Relaxed structures: FeCo3Ni3

In FeCo3Ni3, every Ni atom was replaced by Pd, Pt or Au. Each began in the structure of FeCo3Ni3, and the atoms and the lattice relaxed within its symmetry.

FeCo3Ni3 (R3m), spin-polarized, relaxed in PBEsol (VASP):
{"group": "R3m", "cell": {"a": 2.446, "c": 42.405}, "sites": [["Co", "3a", 0, 0, 0.2859], ["Co", "3a", 0, 0, 0.7138], ["Co", "3a", 0, 0, 0.8579], ["Fe", "3a", 0, 0, 0.1427], ["Ni", "3a", 0, 0, 0.428], ["Ni", "3a", 0, 0, 0.5719], ["Ni", "3a", 0, 0, 0.9999]]}

FeCo3Pt3 (R3m), held on the lattice of FeCo3Ni3, spin-polarized, relaxed in PBEsol (VASP):
{"group": "R3m", "cell": {"a": 2.446, "c": 42.405}, "sites": [["Co", "3a", 0, 0, 0.1458], ["Co", "3a", 0, 0, 0.285], ["Co", "3a", 0, 0, 0.7151], ["Fe", "3a", 0, 0, 0.8542], ["Pt", "3a", 0, 0, 0], ["Pt", "3a", 0, 0, 0.4301], ["Pt", "3a", 0, 0, 0.5698]]}
